Monoclinic Ca3Hf2TaN6 from first principles

The starting structure is a calculated one from the Alexandria database (agm004620282).

How was it computed?
r2SCAN: meta-GGA DFT (our DFT code), gave the structure
PBEsol: plane-wave DFT (our DFT code), relaxed for itself
PET-OMat-S: machine-learned potential, relaxed for itself

Computing times, on virtual CPUs of a shared AMD EPYC server
Method | k-points | One run
r2SCAN (our DFT code) | 10×5×5 | 2.5 min on 1 CPU
r2SCAN (VASP) | 10×5×5 | not given
PBEsol (our DFT code) | 10×5×5 | 73 s on 1 CPU
HSE06 (our DFT code) | 10×5×5 | 73 s on 8 CPUs
PET-OMat-S | n/a | under 1 s on 1 CPU
One run is the wall time to compute the 12-atom cell from scratch, at fixed geometry with those k-points, plus any analysis of its bands, orbitals and charges, which differs between methods.

The density of states is a broadened average over interpolated bands, and can be 20% or more from the value at the Fermi level itself.

Where are the atoms?
data_Ca3Hf2TaN6
_symmetry_space_group_name_H-M 'C2/m'
_symmetry_Int_Tables_number 12
_cell_length_a 14.521
_cell_length_b 3.238
_cell_length_c 6.705
_cell_angle_alpha 90
_cell_angle_beta 106.03
_cell_angle_gamma 90
loop_
_atom_site_label
_atom_site_fract_x
_atom_site_fract_y
_atom_site_fract_z
N1 0.1539 0 0.5976
N2 0.1744 0 0.0635
N3 0.494 0 0.2775
Ca1 0 0 0
Ca2 0.6663 0 0.3335
Hf1 0.3338 0 0.166
Ta1 0 0 0.5

What is known of its stability?
At 0 K, PBEsol finds no imaginary vibration at the zone centre.

What does the calculation predict?
Formation energy (eV/atom): r2SCAN gives −1.697, PBEsol gives −1.611, PET-OMat-S gives −1.543
Volume per atom (Å³): r2SCAN gives 12.62, PBEsol gives 12.39, PET-OMat-S gives 12.79
Bulk modulus (GPa): PBEsol gives 191, PET-OMat-S gives 176
Density of states within 0.4 eV of E_F (states/eV per atom): r2SCAN gives 0.15, PBEsol gives 0.15
Shear modulus (GPa): PBEsol gives 146, PET-OMat-S gives 133
Debye temperature from elasticity (K): PBEsol gives 597, PET-OMat-S gives 572

It has no band gap in r2SCAN. It has none in HSE06 either.